Relaxed structures: YGe2SbTe5

The Ge and Sb atoms of YGe2SbTe5 were arranged in different patterns on the sites that they share. All patterns used one cell of 18 atoms with 6 of these sites, and the atoms and the lattice relaxed.

YGe2SbTe5 (P3m1), P3m1 order with 20% unlike pairs, relaxed in rVV10:
{"group": "P3m1", "cell": {"a": 4.348, "c": 17.419}, "sites": [["Ge", "1b", "1/3", "2/3", 0.096], ["Ge", "1c", "2/3", "1/3", 0.8931], ["Sb", "1a", 0, 0, 0.6759], ["Te", "1a", 0, 0, 0.005], ["Te", "1b", "1/3", "2/3", 0.4184], ["Te", "1b", "1/3", "2/3", 0.803], ["Te", "1c", "2/3", "1/3", 0.2091], ["Te", "1c", "2/3", "1/3", 0.5797], ["Y", "1a", 0, 0, 0.3198]]}

YGe2SbTe5 (P3m1), P3m1 order with 40% unlike pairs, relaxed in rVV10:
{"group": "P3m1", "cell": {"a": 4.328, "c": 17.795}, "sites": [["Ge", "1a", 0, 0, 0.6665], ["Ge", "1b", "1/3", "2/3", 0.1037], ["Sb", "1c", "2/3", "1/3", 0.8912], ["Te", "1a", 0, 0, 0.0107], ["Te", "1b", "1/3", "2/3", 0.4155], ["Te", "1b", "1/3", "2/3", 0.7949], ["Te", "1c", "2/3", "1/3", 0.2083], ["Te", "1c", "2/3", "1/3", 0.5876], ["Y", "1a", 0, 0, 0.3216]]}

YGe2SbTe5 (P3m1), P3m1 order with 30% unlike pairs, relaxed in rVV10:
{"group": "P3m1", "cell": {"a": 4.321, "c": 35.877}, "sites": [["Ge", "1a", 0, 0, 0.1676], ["Ge", "1a", 0, 0, 0.6645], ["Ge", "1b", "1/3", "2/3", 0.4472], ["Ge", "1c", "2/3", "1/3", 0.0634], ["Sb", "1b", "1/3", "2/3", 0.9519], ["Sb", "1c", "2/3", "1/3", 0.5526], ["Te", "1a", 0, 0, 0.4937], ["Te", "1a", 0, 0, 0.9995], ["Te", "1b", "1/3", "2/3", 0.1028], ["Te", "1b", "1/3", "2/3", 0.2927], ["Te", "1b", "1/3", "2/3", 0.6006], ["Te", "1b", "1/3", "2/3", 0.7897], ["Te", "1c", "2/3", "1/3", 0.2066], ["Te", "1c", "2/3", "1/3", 0.3957], ["Te", "1c", "2/3", "1/3", 0.7037], ["Te", "1c", "2/3", "1/3", 0.8922], ["Y", "1a", 0, 0, 0.3392], ["Y", "1a", 0, 0, 0.8362]]}

YGe2SbTe5 (P3m1), P3m1 order with 10% unlike pairs, relaxed in rVV10:
{"group": "P3m1", "cell": {"a": 4.332, "c": 35.529}, "sites": [["Ge", "1a", 0, 0, 0.1729], ["Ge", "1a", 0, 0, 0.6606], ["Ge", "1b", "1/3", "2/3", 0.4518], ["Ge", "1c", "2/3", "1/3", 0.5556], ["Sb", "1b", "1/3", "2/3", 0.9496], ["Sb", "1c", "2/3", "1/3", 0.0663], ["Te", "1a", 0, 0, 0.494], ["Te", "1a", 0, 0, 0.9989], ["Te", "1b", "1/3", "2/3", 0.1127], ["Te", "1b", "1/3", "2/3", 0.2878], ["Te", "1b", "1/3", "2/3", 0.5968], ["Te", "1b", "1/3", "2/3", 0.7874], ["Te", "1c", "2/3", "1/3", 0.2123], ["Te", "1c", "2/3", "1/3", 0.3898], ["Te", "1c", "2/3", "1/3", 0.7005], ["Te", "1c", "2/3", "1/3", 0.891], ["Y", "1a", 0, 0, 0.3381], ["Y", "1a", 0, 0, 0.8339]]}
